Monoclinic CdPb3TeSe3 from first principles

CdPb3TeSe3 was built from GeTe (R3m) by replacing 75% of the Te by Se in an ordered pattern, then replacing 75% of the Ge by Pb in an ordered pattern, then replacing Ge by Cd.

How was it computed?
We optimised the atoms and lattice with plane-wave PBE in our DFT code, keeping the symmetry. We then ran the hybrid HSEsol (VASP) on the result.

Computing times, on virtual CPUs of a shared Intel Xeon (Granite Rapids) server
Method | k-points | One run
PBE (our DFT code) | 6×6×6 | 3.5 min on 2 CPUs
HSEsol (VASP) | 3×3×3 | not given
One run is the wall time to compute the 8-atom cell from scratch, at fixed geometry with those k-points, plus any analysis of its bands, orbitals and charges, which differs between methods.

A machine-learned potential finds that this structure, once disturbed, distorts and gains at least 10 meV per atom. Spin-orbit coupling is left out of the properties listed below, though the crystal holds Pb and Te.

Where are the atoms?
The crystal is monoclinic (Cm). Its primitive cell in extended XYZ format, in Å:
8
Lattice="4.5089 2.5294 -3.754 4.3143 -2.4908 3.5498 0.064 -5.1695 -3.754" pbc="T T T"
Pb 4.348 -2.426 3.438
Pb 2.146 -3.805 -0.161
Pb 6.562 -3.873 -0.316
Cd 4.214 -4.999 -3.388
Se 4.535 -2.589 -2.259
Se 2.223 -1.312 1.495
Se 4.442 -5.131 1.37
Te 6.648 -1.272 1.421

Cd has 2 Se at 2.68 and 2 Te at 3.07 to 3.26 Å.

What does the calculation predict?
Property | Method and value
Band gap (eV) | PBE gives 0.00, HSEsol gives 0.12
Formation energy (eV/atom) | PBE gives −0.474
Volume per atom (Å³) | PBE gives 31.20
Highest TO phonon at Γ (cm⁻¹) | PBE gives 151

It has no band gap in PBE. The tight-binding model GFN1-xTB has no result, as it failed a test of convergence.

What is known of its stability?
At 0 K, PBE finds no imaginary vibration at the zone centre. Local-orbital PBEsol in the program CP2K and the machine-learned potential MACE-MPA-0 relax the crystal into a higher symmetry, or very nearly so.